Relaxed structures: BiSc3SeTe5

Sheets with different numbers of (001) layers were taken from layered BiSc3SeTe5, stacked as in the bulk. Each sheet stands free in vacuum, and its atoms and in-plane lattice relaxed.

BiSc3SeTe5 (Cm), relaxed in PBE+D3(BJ) (GPAW):
{"group": "Cm", "cell": {"a": 14.424, "b": 3.914, "c": 10.03, "beta": 95.6}, "sites": [["Bi", "2a", 0.215, 0, 0.2153], ["Sc", "2a", 0.054, 0, 0.8179], ["Sc", "2a", 0.2858, 0.5, 0.7846], ["Sc", "2a", 0.4551, 0.5, 0.1879], ["Se", "2a", 0.141, 0.5, 0.9598], ["Te", "2a", 0.0546, 0.5, 0.3403], ["Te", "2a", 0.1758, 0, 0.6275], ["Te", "2a", 0.3289, 0.5, 0.3825], ["Te", "2a", 0.3614, 0, 0.0044], ["Te", "2a", 0.4285, 0, 0.6796]]}

A sheet of BiSc3SeTe5 (Cm), 1 layer, relaxed in PBE+D3(BJ) (GPAW):
10
Lattice="3.9288 0 0 -1.9644 7.2675 0 0 0 20.5538" pbc="T T F"
Te 1.964 4.242 6.472
Te 1.964 0.686 7.079
Sc 0 2.84 8.077
Sc 1.964 6.215 8.351
Se 0 5.138 9.81
Te 1.964 2.029 10.304
Sc 0 0.922 12.169
Bi 1.964 4.411 12.312
Te 0 6.851 13.634
Te 0 3.003 14.042

A sheet of BiSc3SeTe5 (Cm), 2 layers, relaxed in PBE+D3(BJ) (GPAW):
20
Lattice="3.9283 0 0 -1.9642 7.2415 0 0 0 30.5687" pbc="T T F"
Te 1.964 4.206 6.484
Te 1.964 0.653 7.088
Sc 0 2.804 8.089
Sc 1.964 6.166 8.374
Se 0 5.093 9.836
Te 1.964 1.984 10.306
Sc 0 0.843 12.143
Bi 1.964 4.331 12.347
Te 0 6.783 13.636
Te 0 2.888 14.049
Te 1.964 5.333 16.518
Te 1.964 1.728 17.058
Sc 0 3.899 18.066
Sc 0 0.048 18.404
Se 0 6.17 19.828
Te 1.964 3.047 20.282
Sc 0 1.949 22.156
Bi 1.964 5.43 22.314
Te 1.964 0.62 23.633
Te 0 4.016 24.041
